Sn2GeC (C2/m)

Sn2GeC was modelled from SnGe (C2/m; itself made from Ge by substitution) by replacing 50% of the Ge by C in an ordered pattern.

How was it computed?
Structure relaxed by r2SCAN in the program VASP. Also run on that structure: SG4 (VASP). Relaxed separately: PBEsol (VASP) and the machine-learned potential PET-OMAD-S.

Computing times, on virtual CPUs of a shared Intel Xeon server
Method | k-points | One run
r2SCAN (VASP) | 9×9×5 | not given
r2SCAN (GPAW) | 9×9×5 | 9.6 min on 8 CPUs
PBEsol (VASP) | 9×9×5 | not given
SG4 (VASP) | 9×9×5 | not given
PET-OMAD-S | n/a | under 1 s on 1 CPU
One run is the wall time to compute the 8-atom cell from scratch, at fixed geometry with those k-points, plus any analysis of its bands, orbitals and charges, which differs between methods.

The formation energy's elemental references include diamond-cubic C. SG4 is a GGA for solids, built on the semiclassical atom's expansion to fourth order. The density of states is a broadened average over interpolated bands, and can be 20% or more from the value at the Fermi level itself.

What does the calculation predict?
Method | Formation energy (eV/atom) | Volume per atom (Å³) | Bulk modulus (GPa) | Density of states within 0.4 eV of E_F (states/eV per atom)
r2SCAN | 0.533 | 21.94 | n/a | 0.12
PBEsol | 0.528 | 21.65 | n/a | 0.17
PET-OMAD-S | 0.514 | 21.57 | 75 | n/a
SG4 | n/a | n/a | n/a | 0.16

It has no band gap in r2SCAN.

What is known of its stability?
At 0 K, PET-OMAD-S finds no imaginary vibration in a supercell of 64 atoms. In r2SCAN it is unstable against its elements.

Where are the atoms?
The crystal is monoclinic (C2/m). Its primitive cell in extended XYZ format, in Å:
8
Lattice="-1.9512 -6.5717 0.0821 1.9512 -6.5717 0.0821 0 1.0775 6.8291" pbc="T T T"
C 0 -4.377 1.812
C 0 -7.689 5.181
Ge 0 -4.241 6.885
Ge 0 -7.824 0.108
Sn 0 -9.895 5.483
Sn 0 -11.31 3.029
Sn 0 -0.756 3.964
Sn 0 -2.171 1.51